Triclinic Al2Si2S3O3 from first principles

Al2Si2S3O3 was built from AlSiO3 (P-31m) by replacing 50% of the O by S in an ordered pattern.

How was it computed?
The geometry is from HSE06 (420 eV cutoff). Values from r2SCAN and the machine-learned potential SevenNet-l3i5 follow a separate relaxation.

Computing times, on virtual CPUs of a shared AMD EPYC server
Method | k-points | One run
HSE06 | 6×6×5 | 2.7 min on 2 CPUs
r2SCAN | 6×6×5 | 1.8 min on 1 CPU
r2SCAN+D4 | 6×6×5 | 51 s on 1 CPU
SevenNet-l3i5 | n/a | under 1 s on 1 CPU
One run is the wall time to compute the 10-atom cell from scratch, at fixed geometry with those k-points, plus any analysis of its bands, orbitals and charges, which differs between methods.

The cell's proportions changed by 22% as it relaxed. The formation energy's elemental references include the S8 molecule.

What does the calculation predict?
Property | HSE06 | r2SCAN | SevenNet-l3i5
Band gap (eV) | 3.52 | 2.88 | n/a
Formation energy (eV/atom) | −1.720 | −1.809 | −1.617
Volume per atom (Å³) | 14.35 | 14.39 | 14.74
Bulk modulus (GPa) | 106 | 106 | 68
Harmonic-mean hole mass (m_e) | n/a | 1.26 | n/a

In HSE06 the gap is indirect. Hartree-Fock in a DFT program has no result, as its relaxation didn't settle in 14 steps.

What is known of its stability?
At 0 K, PBEsol in a DFT program finds no imaginary vibration at the zone centre.

Where are the atoms?
The crystal is triclinic (P1). Its primitive cell in fractional coordinates:
a, b, c = 5.349, 5.259, 6.053 Å; α, β, γ = 92.28°, 98.08°, 120.84°
S 0.394 0.0342 0.2587
S 0.5979 0.9534 0.7621
S 0.9513 0.6069 0.7436
O 0.0236 0.3368 0.1787
O 0.7101 0.7039 0.1742
O 0.3108 0.3101 0.8578
Al 0.3308 0.6233 0.0248
Al 0.6726 0.3557 0.0134
Si 0.9993 0.0414 0.2936
Si 0.0094 0.0343 0.693

Al has 3 O at 1.84 to 2.05 and 3 S at 2.34 to 2.43 Å.